Relaxed structures: RbH

Biaxial strain was applied to RbH in the (001) plane. Positive strain is tensile. The atoms and the rest of the lattice relaxed, so that the only stress is the imposed one.

RbH (Fm-3m), -1% biaxial strain in the (001) plane, relaxed in PBEsol (GPAW):
{"group": "I4/mmm", "cell": {"a": 4.135, "c": 5.925}, "sites": [["H", "2b", 0, 0, 0.5], ["Rb", "2a", 0, 0, 0]]}

RbH (Fm-3m), -2% biaxial strain in the (001) plane, relaxed in PBEsol (GPAW):
{"group": "I4/mmm", "cell": {"a": 4.093, "c": 5.944}, "sites": [["H", "2b", 0, 0, 0.5], ["Rb", "2a", 0, 0, 0]]}

RbH (Fm-3m), -3% biaxial strain in the (001) plane, relaxed in PBEsol (GPAW):
{"group": "I4/mmm", "cell": {"a": 4.051, "c": 5.963}, "sites": [["H", "2b", 0, 0, 0.5], ["Rb", "2a", 0, 0, 0]]}

RbH (Fm-3m), -3% biaxial strain in the (001) plane, other dimensions held, relaxed in PBEsol (GPAW):
{"group": "I4/mmm", "cell": {"a": 4.051, "c": 5.907}, "sites": [["H", "2b", 0, 0, 0.5], ["Rb", "2a", 0, 0, 0]]}
